Relaxed structures: InP

A uniaxial stress strained InP along [110]. Positive strain is tensile. The atoms and the rest of the lattice relaxed, so that the only stress is the imposed one.

InP (F-43m), -0.5% uniaxial strain along [110], relaxed in PBEsol (VASP):
{"group": "Imm2", "cell": {"a": 4.136, "b": 4.157, "c": 5.895}, "sites": [["In", "2a", 0, 0, 0.0004], ["P", "2b", 0, 0.5, 0.2496]]}

InP (F-43m), -1% uniaxial strain along [110], relaxed in PBEsol (VASP):
{"group": "Imm2", "cell": {"a": 4.115, "b": 4.158, "c": 5.911}, "sites": [["In", "2a", 0, 0, 0.0009], ["P", "2b", 0, 0.5, 0.2491]]}

InP (F-43m), -1.5% uniaxial strain along [110], other dimensions held, relaxed in PBEsol (VASP):
{"group": "Imm2", "cell": {"a": 4.095, "b": 4.157, "c": 5.879}, "sites": [["In", "2a", 0, 0, 0.9987], ["P", "2b", 0, 0.5, 0.7513]]}
